Relaxed structures: TiTa3Si2C6

In TiTa3Si2C6, every Ti atom was replaced by Zr or Hf. Each began in the structure of TiTa3Si2C6, and the atoms and the lattice relaxed within its symmetry.

TiTa3Si2C6 (P3m1), relaxed in MS-PBEl (VASP):
{"group": "P3m1", "cell": {"a": 3.276, "c": 16.493}, "sites": [["C", "1a", 0, 0, 0.3611], ["C", "1a", 0, 0, 0.8905], ["C", "1b", "1/3", "2/3", 0.0375], ["C", "1b", "1/3", "2/3", 0.7152], ["C", "1c", "2/3", "1/3", 0.21], ["C", "1c", "2/3", "1/3", 0.5376], ["Si", "1a", 0, 0, 0.0057], ["Si", "1c", "2/3", "1/3", 0.3258], ["Ta", "1a", 0, 0, 0.4922], ["Ta", "1b", "1/3", "2/3", 0.8389], ["Ta", "1c", "2/3", "1/3", 0.665], ["Ti", "1b", "1/3", "2/3", 0.1667]]}

ZrTa3Si2C6 (P3m1), relaxed in PBEsol (VASP):
{"group": "P3m1", "cell": {"a": 3.301, "c": 16.641}, "sites": [["C", "1a", 0, 0, 0.3678], ["C", "1a", 0, 0, 0.8836], ["C", "1b", "1/3", "2/3", 0.0279], ["C", "1b", "1/3", "2/3", 0.7129], ["C", "1c", "2/3", "1/3", 0.2197], ["C", "1c", "2/3", "1/3", 0.5399], ["Si", "1a", 0, 0, 0.9974], ["Si", "1c", "2/3", "1/3", 0.3336], ["Ta", "1a", 0, 0, 0.4967], ["Ta", "1b", "1/3", "2/3", 0.8355], ["Ta", "1c", "2/3", "1/3", 0.6656], ["Zr", "1b", "1/3", "2/3", 0.1655]]}

ZrTa3Si2C6 (P3m1), relaxed in MS-PBEl (VASP):
{"group": "P3m1", "cell": {"a": 3.317, "c": 16.727}, "sites": [["C", "1a", 0, 0, 0.3678], ["C", "1a", 0, 0, 0.8835], ["C", "1b", "1/3", "2/3", 0.0284], ["C", "1b", "1/3", "2/3", 0.7126], ["C", "1c", "2/3", "1/3", 0.2201], ["C", "1c", "2/3", "1/3", 0.5397], ["Si", "1a", 0, 0, 0.9968], ["Si", "1c", "2/3", "1/3", 0.3338], ["Ta", "1a", 0, 0, 0.4972], ["Ta", "1b", "1/3", "2/3", 0.8348], ["Ta", "1c", "2/3", "1/3", 0.6655], ["Zr", "1b", "1/3", "2/3", 0.1662]]}

HfTa3Si2C6 (P3m1), relaxed in PBEsol (VASP):
{"group": "P3m1", "cell": {"a": 3.298, "c": 16.58}, "sites": [["C", "1a", 0, 0, 0.3666], ["C", "1a", 0, 0, 0.8849], ["C", "1b", "1/3", "2/3", 0.0301], ["C", "1b", "1/3", "2/3", 0.7132], ["C", "1c", "2/3", "1/3", 0.2178], ["C", "1c", "2/3", "1/3", 0.5393], ["Hf", "1b", "1/3", "2/3", 0.1658], ["Si", "1a", 0, 0, 0.9989], ["Si", "1c", "2/3", "1/3", 0.332], ["Ta", "1a", 0, 0, 0.4959], ["Ta", "1b", "1/3", "2/3", 0.8361], ["Ta", "1c", "2/3", "1/3", 0.6656]]}

HfTa3Si2C6 (P3m1), relaxed in MS-PBEl (VASP):
{"group": "P3m1", "cell": {"a": 3.312, "c": 16.665}, "sites": [["C", "1a", 0, 0, 0.3665], ["C", "1a", 0, 0, 0.8848], ["C", "1b", "1/3", "2/3", 0.0306], ["C", "1b", "1/3", "2/3", 0.713], ["C", "1c", "2/3", "1/3", 0.218], ["C", "1c", "2/3", "1/3", 0.5392], ["Hf", "1b", "1/3", "2/3", 0.1663], ["Si", "1a", 0, 0, 0.9984], ["Si", "1c", "2/3", "1/3", 0.3321], ["Ta", "1a", 0, 0, 0.4963], ["Ta", "1b", "1/3", "2/3", 0.8355], ["Ta", "1c", "2/3", "1/3", 0.6654]]}
